Tetragonal Pt2AuCu from first principles

The starting structure is a calculated one from the Alexandria database (agm001118655).

Our DFT code relaxed the cell in r2SCAN, with our DFT code's soft PAW datasets, plane waves to 500 eV, Gaussian smearing of 0.1 eV. A copy was also relaxed with PBEsol (our DFT code).

Computing times, on virtual CPUs of a shared Intel Xeon server
Method | k-points | One run
r2SCAN (our DFT code) | 13×13×5 | 69 s on 1 CPU
PBEsol (our DFT code) | 13×13×5 | 33 s on 1 CPU
OFR2 (VASP) | 13×13×5 | not given
r2SCAN+D3(BJ) (our DFT code) | 13×13×5 | 24 s on 1 CPU
HSE06 (our DFT code) | 11×11×4 | 35 s on 4 CPUs
One run is the wall time to compute the 4-atom cell from scratch, at fixed geometry with those k-points, plus any analysis of its bands, orbitals and charges, which differs between methods.

The plasma energy is the unscreened one, from the bands' slopes on the Fermi surface, which was sampled on a fine grid of its own, and not on the k-mesh. It is not the plasmon's energy, which is shifted by transitions between bands. Among metals that have been measured, Drude fits to optical data mostly come within 10% of such values for simple and noble metals. They are up to about 40% lower for transition metals and their compounds, and lower still for strongly correlated ones. The mean over directions is a root mean square. Spin-orbit coupling can matter with Au and Pt: in tests on metals with 5d elements, it lowered the plasma energy by 5% typically and 17% at most. The resistivity is only the part that phonons cause in a perfect, ordered crystal, by the Boltzmann equation with harmonic phonons and no thermal expansion. In tests, half of 74 compounds measured 1.1 to 2 times r2SCAN's value, or 1.2 to 2.1 times PBEsol's, in part from their defects. A quarter measured more, carbides often several times as much, and a few about a third less than was computed. Spin-orbit coupling is left out, and can matter with Au or Pt: in tests with Ta, W, Re, Ir and Pt, leaving it out put the resistivity 4 to 36% low. The mean over directions is the inverse of the mean conductivity, and is near a polycrystal's value.

data_Pt2AuCu
_symmetry_space_group_name_H-M 'P4/mmm'
_symmetry_Int_Tables_number 123
_cell_length_a 2.786
_cell_length_b 2.786
_cell_length_c 7.677
_cell_angle_alpha 90
_cell_angle_beta 90
_cell_angle_gamma 90
loop_
_atom_site_label
_atom_site_fract_x
_atom_site_fract_y
_atom_site_fract_z
Cu1 0.5 0.5 0
Pt1 0 0 0.2252
Au1 0.5 0.5 0.5

At 0 K, r2SCAN finds no imaginary vibration in a supercell of 200 atoms.

Property | Method and value
Formation energy (eV/atom) | r2SCAN gives −0.042, PBEsol gives −0.019
Volume per atom (Å³) | r2SCAN gives 14.90, PBEsol gives 14.60
Resistivity from phonons at 300 K (mean over directions), in μΩ cm | r2SCAN gives 5.64, PBEsol gives 6.06
Drude plasma energy (mean over directions), in eV | r2SCAN gives 6.87, PBEsol gives 6.74

It has no band gap in r2SCAN, and the states at the Fermi level are mainly Pt d. It has none in HSE06 either.